Tetragonal BePbGe2P4 from first principles

This crystal was derived from BeCdGe2P4 (I-4) by replacing Cd by Pb.

How was it computed?
The geometry is from r2SCAN (our DFT code, 500 eV cutoff) under symmetry constraints. Values from the hybrid HSE06 (our DFT code) and PBEsol (our DFT code) follow a separate relaxation.

Computing times, on virtual CPUs of a shared AMD EPYC server
Method | k-points | One run
r2SCAN (our DFT code) | 9×9×9 | 2.1 min on 1 CPU
PBEsol (our DFT code) | 9×9×9 | 71 s on 1 CPU
r2SCAN+D3(BJ) (VASP) | 9×9×9 | not given
MS0 (VASP) | 9×9×9 | not given
HSE06 (our DFT code) | 9×9×9 | 1.7 min on 12 CPUs
HISS (our DFT code) | 9×9×9 | 1.7 min on 12 CPUs
One run is the wall time to compute the 8-atom cell from scratch, at fixed geometry with those k-points, plus any analysis of its bands, orbitals and charges, which differs between methods.

A machine-learned potential finds that this structure, once disturbed, distorts and gains at least 18 meV per atom. The formation energy's elemental references include orthorhombic P. HSE06 tends to make a metal's bands too wide and its moments too large, so a GGA is often nearer to measurement. The density of states is a broadened average over interpolated bands, and can be 20% or more from the value at the Fermi level itself.

Where are the atoms?
data_BePbGe2P4
_symmetry_space_group_name_H-M 'I-4'
_symmetry_Int_Tables_number 82
_cell_length_a 5.683
_cell_length_b 5.683
_cell_length_c 10.654
_cell_angle_alpha 90
_cell_angle_beta 90
_cell_angle_gamma 90
loop_
_atom_site_label
_atom_site_fract_x
_atom_site_fract_y
_atom_site_fract_z
Be1 0 0 0
P1 0.2008 0.2659 0.1067
Ge1 0 0 0.5
Ge2 0 0.5 0.25
Pb1 0.5 0 0.25

What is known of its stability?
At 0 K, r2SCAN finds no imaginary vibration at the zone centre, though HSE06 finds it unstable against strain. In r2SCAN it is unstable against its elements.

What does the calculation predict?
Property | Method and value
Formation energy (eV/atom) | r2SCAN gives 0.047, HSE06 gives 0.083, PBEsol gives 0.071
Volume per atom (Å³) | r2SCAN gives 21.51, HSE06 gives 21.43, PBEsol gives 21.08
Density of states at E_F (states/eV per atom) | r2SCAN gives 0.46, HSE06 gives 0.39, PBEsol gives 0.48
Highest phonon at Γ (cm⁻¹) | r2SCAN gives 459, HSE06 gives 456, PBEsol gives 496

It has no band gap in r2SCAN. It has none in HSE06 or HISS either.